Relaxed structures: MgZn3S4

In MgZn3S4, every Zn atom was replaced by Cd or Hg. Each began in the structure of MgZn3S4, and the atoms and the lattice relaxed within its symmetry.

MgZn3S4 (Pm), relaxed in r2SCAN (VASP):
{"group": "Pm", "cell": {"a": 6.305, "b": 3.851, "c": 6.688, "beta": 90.01}, "sites": [["Mg", "1a", 0.5007, 0, 0.6666], ["S", "1a", 0.1136, 0, 0.6651], ["S", "1a", 0.6275, 0, 0.3245], ["S", "1b", 0.1269, 0.5, 0.167], ["S", "1b", 0.6301, 0.5, 0.8433], ["Zn", "1a", 0.9986, 0, 0.33], ["Zn", "1b", 0.4993, 0.5, 0.1673], ["Zn", "1b", 0.9992, 0.5, 0.8363]]}

MgCd3S4 (Pm), relaxed in r2SCAN (VASP):
{"group": "Pm", "cell": {"a": 6.7, "b": 4.13, "c": 7.145, "beta": 90.04}, "sites": [["Cd", "1a", 0.9999, 0, 0.3366], ["Cd", "1b", 0.5026, 0.5, 0.165], ["Cd", "1b", 0.9977, 0.5, 0.8299], ["Mg", "1a", 0.5019, 0, 0.6682], ["S", "1a", 0.1362, 0, 0.6683], ["S", "1a", 0.6196, 0, 0.3432], ["S", "1b", 0.1214, 0.5, 0.1656], ["S", "1b", 0.6165, 0.5, 0.8233]]}

MgCd3S4 (Pm), relaxed in PBEsol (VASP):
{"group": "Pm", "cell": {"a": 6.656, "b": 4.106, "c": 7.091, "beta": 90.03}, "sites": [["Cd", "1a", 0.9999, 0, 0.3359], ["Cd", "1b", 0.5023, 0.5, 0.1652], ["Cd", "1b", 0.9978, 0.5, 0.8305], ["Mg", "1a", 0.5021, 0, 0.6682], ["S", "1a", 0.1339, 0, 0.6682], ["S", "1a", 0.6203, 0, 0.341], ["S", "1b", 0.122, 0.5, 0.1659], ["S", "1b", 0.6177, 0.5, 0.8251]]}

MgHg3S4 (Pm), relaxed in r2SCAN (VASP):
{"group": "Pm", "cell": {"a": 6.768, "b": 4.162, "c": 7.164, "beta": 90.04}, "sites": [["Hg", "1a", 0.0004, 0, 0.3369], ["Hg", "1b", 0.5031, 0.5, 0.1651], ["Hg", "1b", 0.994, 0.5, 0.8284], ["Mg", "1a", 0.5021, 0, 0.6692], ["S", "1a", 0.1392, 0, 0.6697], ["S", "1a", 0.6204, 0, 0.3446], ["S", "1b", 0.1218, 0.5, 0.1653], ["S", "1b", 0.615, 0.5, 0.8208]]}

MgCd3S4 (Pm), held on the lattice of MgZn3S4, relaxed in r2SCAN (VASP):
{"group": "Pm", "cell": {"a": 6.306, "b": 3.851, "c": 6.688, "beta": 90.02}, "sites": [["Cd", "1a", 0.9845, 0, 0.2546], ["Cd", "1b", 0.4821, 0.5, 0.2535], ["Cd", "1b", 0.9745, 0.5, 0.7415], ["Mg", "1a", 0.4904, 0, 0.7468], ["S", "1a", 0.1556, 0, 0.598], ["S", "1a", 0.6424, 0, 0.418], ["S", "1b", 0.1387, 0.5, 0.0902], ["S", "1b", 0.6278, 0.5, 0.8974]]}

MgCd3S4 (Pm), held on the lattice of MgZn3S4, relaxed in PBEsol (VASP):
{"group": "Pm", "cell": {"a": 6.277, "b": 3.833, "c": 6.663, "beta": 90.04}, "sites": [["Cd", "1a", 0.9809, 0, 0.2462], ["Cd", "1b", 0.4795, 0.5, 0.2609], ["Cd", "1b", 0.9731, 0.5, 0.7346], ["Mg", "1a", 0.4861, 0, 0.7558], ["S", "1a", 0.1558, 0, 0.5904], ["S", "1a", 0.6444, 0, 0.4228], ["S", "1b", 0.1427, 0.5, 0.0843], ["S", "1b", 0.6336, 0.5, 0.9051]]}
